Relaxed structures: Co2Al5

Films of Co2Al5 with (11-20) faces were cut to different thicknesses. Each has the bulk's composition, and bare surfaces. The in-plane lattice was held at the bulk's, and all atoms relaxed.

Co2Al5 (R-3m), spin-polarized, relaxed in PBEsol (VASP):
{"group": "R-3m", "cell": {"a": 2.755, "c": 43.804}, "sites": [["Al", "3b", 0, 0, 0.5], ["Al", "6c", 0, 0, 0.0816], ["Al", "6c", 0, 0, 0.3603], ["Co", "6c", 0, 0, 0.2099]]}

The (11-20) surface of Co2Al5 (R-3m), 4.1 Å film, spin-polarized, relaxed in PBEsol (VASP):
21
Lattice="14.6881 0 0 -0.5168 4.7438 0 0 0 15.755" pbc="T T F"
Al 13.467 0.767 6.41
Al 10.927 1.966 6.449
Al 3.244 2.778 6.449
Al 0.705 3.977 6.41
Al 7.344 0 6.558
Co 5.207 1.326 6.784
Co 8.965 3.418 6.784
Al 3.344 0.281 7.878
Co 9.194 1.02 7.878
Al 0.967 1.645 7.878
Al 7.086 2.372 7.878
Al 13.204 3.098 7.878
Co 4.978 3.724 7.878
Al 10.827 4.463 7.878
Co 5.207 1.326 8.971
Co 8.965 3.418 8.971
Al 7.344 0 9.197
Al 13.467 0.767 9.345
Al 10.927 1.966 9.306
Al 3.244 2.778 9.306
Al 0.705 3.977 9.345

The (11-20) surface of Co2Al5 (R-3m), 5.5 Å film, spin-polarized, relaxed in PBEsol (VASP):
28
Lattice="14.6881 0 0 -0.5168 4.7438 0 0 0 17.1325" pbc="T T F"
Al 13.453 0.746 6.363
Al 10.898 2.079 6.426
Al 3.273 2.665 6.426
Al 0.718 3.998 6.363
Al 7.344 0 6.527
Co 5.248 1.284 6.946
Co 8.923 3.46 6.946
Co 9.187 1.06 7.805
Al 0.967 1.634 7.795
Al 13.204 3.11 7.795
Co 4.984 3.683 7.805
Al 3.405 0.21 7.876
Al 7.086 2.372 7.898
Al 10.766 4.533 7.876
Al 7.344 0 9.234
Al 13.463 0.738 9.337
Co 5.243 1.312 9.327
Al 11.025 2.162 9.257
Al 3.147 2.582 9.257
Co 8.929 3.432 9.327
Al 0.709 4.006 9.337
Co 9.182 1.088 10.186
Co 4.99 3.656 10.186
Al 7.086 2.372 10.605
Al 3.531 0.293 10.707
Al 10.64 4.451 10.707
Al 0.977 1.626 10.77
Al 13.195 3.118 10.77

The (11-20) surface of Co2Al5 (R-3m), 6.9 Å film, spin-polarized, relaxed in PBEsol (VASP):
35
Lattice="14.6881 0 0 -0.5168 4.7438 0 0 0 18.51" pbc="T T F"
Al 13.482 0.73 6.434
Al 0.689 4.014 6.434
Al 10.876 2.066 6.461
Al 3.295 2.678 6.461
Al 7.344 0 6.563
Co 5.254 1.275 6.918
Co 8.917 3.468 6.918
Al 0.999 1.683 7.822
Al 13.172 3.061 7.822
Al 3.382 0.235 7.85
Co 9.177 1.04 7.878
Al 7.086 2.372 7.889
Co 4.994 3.703 7.878
Al 10.789 4.509 7.85
Al 7.344 0 9.255
Al 13.5 0.724 9.255
Co 5.255 1.284 9.255
Al 10.905 2.104 9.255
Al 3.266 2.64 9.255
Co 8.916 3.46 9.255
Al 0.671 4.019 9.255
Co 9.177 1.04 10.632
Al 7.086 2.372 10.621
Co 4.994 3.703 10.632
Al 3.382 0.235 10.66
Al 0.999 1.683 10.688
Al 13.172 3.061 10.688
Al 10.789 4.509 10.66
Co 5.254 1.275 11.592
Co 8.917 3.468 11.592
Al 7.344 0 11.947
Al 10.876 2.066 12.049
Al 3.295 2.678 12.049
Al 13.482 0.73 12.076
Al 0.689 4.014 12.076
